Computed properties of Nb3AsN2 (C2)

This crystal was derived from Nb3AsP2 (C2; itself made from NbP by substitution) by replacing P by N.

Method
VASP relaxed the cell in PBE, with PBE PAW potentials (N, As, Nb_sv), a 520 eV cutoff, Gaussian smearing of 0.02 eV. A copy was also relaxed with the machine-learned potential PET-MAD-S 1.6.

Computing times, on virtual CPUs of a shared server
Method | k-points | One run
PBE (VASP) | 6×6×4 | 3.3 min on 6 CPUs
PET-MAD-S 1.6 | n/a | under 1 s on 1 CPU
One run is the wall time to compute the 12-atom cell from scratch, at fixed geometry with those k-points, plus any analysis of its bands, orbitals and charges, which differs between methods.

Structure
data_Nb3AsN2
_symmetry_space_group_name_H-M 'C2'
_symmetry_Int_Tables_number 5
_cell_length_a 4.397
_cell_length_b 11.05
_cell_length_c 6.811
_cell_angle_alpha 90
_cell_angle_beta 106.29
_cell_angle_gamma 90
loop_
_atom_site_label
_atom_site_fract_x
_atom_site_fract_y
_atom_site_fract_z
N1 0.1709 0.2473 0.3408
N2 0 0.9854 0.5
N3 0 0.7544 0
As1 0.3314 0.0066 0.157
Nb1 0.3124 0.1733 0.6569
Nb2 0 0.407 0.5
Nb3 0.3499 0.4031 0.1913
Nb4 0 0.1885 0

Properties
Property | PBE | PET-MAD-S 1.6
Formation energy (eV/atom) | −0.660 | −0.810
Volume per atom (Å³) | 13.24 | 13.13
Bulk modulus (GPa) | n/a | 235

It has no band gap in PBE.

Stability
At 0 K, PET-MAD-S 1.6 finds no imaginary vibration at the zone centre.